Tetragonal Nb2AuAl from first principles

Nb2AuAl was built from Ta2AuAl (Immm) by replacing Ta by Nb.

VASP relaxed the cell in r2SCAN, with PBE PAW potentials (Al, Nb_sv, Au), a 500 eV cutoff, Gaussian smearing of 0.1 eV. That geometry also served for G0W0@PBEsol (VASP). A copy was also relaxed with PBEsol (VASP) and the machine-learned potential PET-MAD-S 1.6.

Computing times, on virtual CPUs of a shared AMD EPYC server
Method | k-points | One run
r2SCAN (VASP) | 10×10×10 | not given
PBEsol (VASP) | 10×10×10 | not given
rSCAN (VASP) | 10×10×10 | not given
HSE06 (VASP) | 8×8×8 | not given
G0W0@PBEsol (VASP) | 8×8×8 | not given
PET-MAD-S 1.6 | n/a | under 1 s on 1 CPU
PBEsol+DMFT (w2dynamics) | 14×14×14 | 10 min on 8 CPUs
One run is the wall time to compute the 4-atom cell from scratch, at fixed geometry with those k-points, plus any analysis of its bands, orbitals and charges, which differs between methods. HSE06 (VASP) takes its exact exchange from every second k-point along each axis. G0W0@PBEsol (VASP) takes its exchange and screening from every second k-point along each axis. DMFT's k-points and times are for primitive cells, which can have fewer atoms, and one run covers its bands and all the iterations of its loop.

The Fermi velocity is from interpolated bands, which at times puts it 10 to 20% too low. The density of states is a broadened average over interpolated bands, and can be 20% or more from the value at the Fermi level itself.

The crystal is tetragonal, I4/mmm (No. 139), with a = 3.895 Å, c = 8.847 Å. Its sites are Al 2a (0, 0, 0); Nb 4d (0, 1/2, 1/4); Au 2b (0, 0, 1/2).

Property | Method and value
Formation energy (eV/atom) | r2SCAN gives −0.365, PBEsol gives −0.353, PET-MAD-S 1.6 gives −0.349
Volume per atom (Å³) | r2SCAN gives 16.78, PBEsol gives 16.43, PET-MAD-S 1.6 gives 16.73
Bulk modulus (GPa) | r2SCAN gives 176, PBEsol gives 181
Density of states at E_F (states/eV per atom) | r2SCAN gives 0.69, G0W0@PBEsol gives 0.62, PBEsol gives 0.71
Shear modulus (GPa) | r2SCAN gives 45, PBEsol gives 46
Highest phonon at Γ (cm⁻¹) | PBEsol gives 317, PET-MAD-S 1.6 gives 311
Mean Fermi velocity (10⁵ m/s) | r2SCAN gives 4.2, G0W0@PBEsol gives 4.3, PBEsol gives 4.1

It has no band gap in r2SCAN, and the states at the Fermi level are mainly Nb d. It has none in HSE06 either. The hybrid HSE06 in the program VASP disagrees on the mean Fermi velocity, giving 5.7 × 10⁵ m/s. Dynamical mean-field theory (PBEsol+DMFT in w2dynamics; U = 3 eV and J = 0.48 eV on Nb d) describes the paramagnet at 600 K. Such results depend on U and J. The paramagnet is a Fermi liquid. It has a mass enhancement of 1.1 and no large unscreened d moment.

At 0 K, PBEsol finds no imaginary vibration at the zone centre, though PET-MAD-S 1.6 finds almost no stiffness against one strain.